Trigonal In5AlP2Sb4 from first principles

In5AlP2Sb4 was derived from In5AlAs2Sb4 (P3m1; itself made from InSb by substitution) by replacing As by P.

VASP relaxed the cell in PBE, with PBE PAW potentials (Al, P, In_d, Sb), a 520 eV cutoff, Gaussian smearing of 0.1 eV. A copy was also relaxed with the machine-learned potential PET-OMAD-S.

Computing times, on virtual CPUs of a shared server
Method | k-points | One run
PBE (VASP) | 8×8×2 | 3.7 min on 2 CPUs
r2SCAN+rVV10 (VASP) | 8×8×2 | 23 min on 4 CPUs
HSEsol (VASP) | 5×5×1 | 8.1 min on 8 CPUs
PET-OMAD-S | n/a | under 1 s on 1 CPU
One run is the wall time to compute the 12-atom cell from scratch, at fixed geometry with those k-points, plus any analysis of its bands, orbitals and charges, which differs between methods.

The formation energy's elemental references include orthorhombic P.

Property | PBE | PET-OMAD-S
Formation energy (eV/atom) | −0.122 | −0.086
Volume per atom (Å³) | 31.88 | 30.35
Bulk modulus (GPa) | n/a | 48

It has no band gap in PBE.

At 0 K, PET-OMAD-S finds no imaginary vibration in a supercell of 48 atoms.

Trigonal, P3m1 (No. 156), with a = 4.477 Å, c = 22.038 Å
Al 1a (0, 0, 0.5018)
P 1b (1/3, 2/3, 0.4752), 1a (0, 0, 0.6096)
In 1a (0, 0, 0.0004), 1c (2/3, 1/3, 0.1791), 1b (1/3, 2/3, 0.3578), 1c (2/3, 1/3, 0.6427), 1b (1/3, 2/3, 0.8217)
Sb 1a (0, 0, 0.1296), 1c (2/3, 1/3, 0.3080), 1c (2/3, 1/3, 0.7729), 1b (1/3, 2/3, 0.9511)

Al has 4 P at 2.38 to 2.65 Å.